Crystal record: HgSnSeTe (Ima2)

HgSnSeTe was modelled from CdSnSeTe (Ima2; itself made from InTe by substitution) by replacing Cd by Hg.

r2SCAN: meta-GGA DFT (VASP), gave the structure
PBE: plane-wave DFT (VASP), relaxed for itself
SevenNet-0: machine-learned potential, relaxed for itself
revTPSS: meta-GGA DFT (VASP), at the r2SCAN geometry

Computing times, on virtual CPUs of a shared server
Method | k-points | One run
r2SCAN (VASP) | 5×5×5 | not given
r2SCAN (GPAW) | 5×5×5 | 6.1 min on 8 CPUs
PBE (VASP) | 5×5×5 | not given
revTPSS (VASP) | 5×5×5 | not given
SevenNet-0 | n/a | under 1 s on 1 CPU
One run is the wall time to compute the 8-atom cell from scratch, at fixed geometry with those k-points, plus any analysis of its bands, orbitals and charges, which differs between methods.

A machine-learned potential finds that this structure, once disturbed, distorts and gains at least 83 meV per atom. Spin-orbit coupling is left out of the properties listed below, though the crystal holds Hg and Te.

Orthorhombic, Ima2 (No. 46), with a = 7.208 Å, b = 7.768 Å, c = 8.505 Å
Se 4b (1/4, 0.301, 0.397)
Hg 4a (0, 0, 0.751)
Sn 4a (0, 0, 0.316)
Te 4b (1/4, 0.699, 0.036)

Sn has 2 Se at 3.03 and 2 Te at 3.03 Å; Hg has 2 Se at 2.68 and 2 Te at 2.99 Å.

At 0 K, SevenNet-0 finds no imaginary vibration in a supercell of 64 atoms.

Method | Band gap (eV) | Formation energy (eV/atom) | Volume per atom (Å³) | Bulk modulus (GPa)
r2SCAN | 0.13 | −0.125 | 29.76 | n/a
PBE | 0.00 | −0.114 | 29.88 | n/a
SevenNet-0 | n/a | −0.183 | 29.97 | 19
revTPSS | 0.02 | n/a | n/a | n/a

Local-orbital LDA in the program CP2K disagrees on the volume per atom, giving 26.45 Å³.